Relaxed structures: NiGa2O4

In NiGa2O4, one Ga atom in 8 was replaced by Ti or Pb. All runs used one cell of 28 atoms, in which the atoms and the lattice relaxed.

NiGa2O4 (I41/amd), spin-polarized, relaxed in PBEsol (Quantum ESPRESSO):
{"group": "I4_1/amd", "origin": 2, "cell": {"a": 5.885, "c": 8.316}, "sites": [["Ga", "8d", 0, 0, 0.5], ["Ni", "4a", 0, 0.25, 0.875], ["O", "16h", 0, 0.0212, 0.2604]]}

Ti substituting for Ga in NiGa2O4 (I41/amd), 1 in 8, spin-polarized, relaxed in PBEsol (Quantum ESPRESSO):
{"group": "P2/m", "cell": {"a": 5.895, "b": 5.9, "c": 8.334, "beta": 90.03}, "sites": [["Ga", "1b", 0, 0.5, 0], ["Ga", "1c", 0, 0, 0.5], ["Ga", "1e", 0.5, 0.5, 0], ["Ga", "4o", 0.249, 0.2513, 0.248], ["Ni", "2m", 0.2465, 0, 0.8759], ["Ni", "2n", 0.2509, 0.5, 0.6271], ["O", "2m", 0.0258, 0, 0.264], ["O", "2m", 0.4815, 0, 0.263], ["O", "2n", 0.0218, 0.5, 0.2398], ["O", "2n", 0.4763, 0.5, 0.2399], ["O", "4o", 0.2498, 0.272, 0.0108], ["O", "4o", 0.2533, 0.2275, 0.4911], ["Ti", "1g", 0.5, 0, 0.5]]}

Pb substituting for Ga in NiGa2O4 (I41/amd), 1 in 8, spin-polarized, relaxed in PBEsol (Quantum ESPRESSO):
{"group": "P2/m", "cell": {"a": 6.042, "b": 5.918, "c": 8.402, "beta": 91.65}, "sites": [["Ga", "1a", 0, 0, 0], ["Ga", "1f", 0, 0.5, 0.5], ["Ga", "1h", 0.5, 0.5, 0.5], ["Ga", "4o", 0.2384, 0.2526, 0.2577], ["Ni", "2m", 0.2464, 0, 0.6212], ["Ni", "2n", 0.2571, 0.5, 0.8656], ["O", "2m", 0.0201, 0, 0.2391], ["O", "2m", 0.4662, 0, 0.2609], ["O", "2n", 0.0168, 0.5, 0.2647], ["O", "2n", 0.4684, 0.5, 0.2631], ["O", "4o", 0.2296, 0.2442, 0.0151], ["O", "4o", 0.2483, 0.2752, 0.493], ["Pb", "1d", 0.5, 0, 0]]}
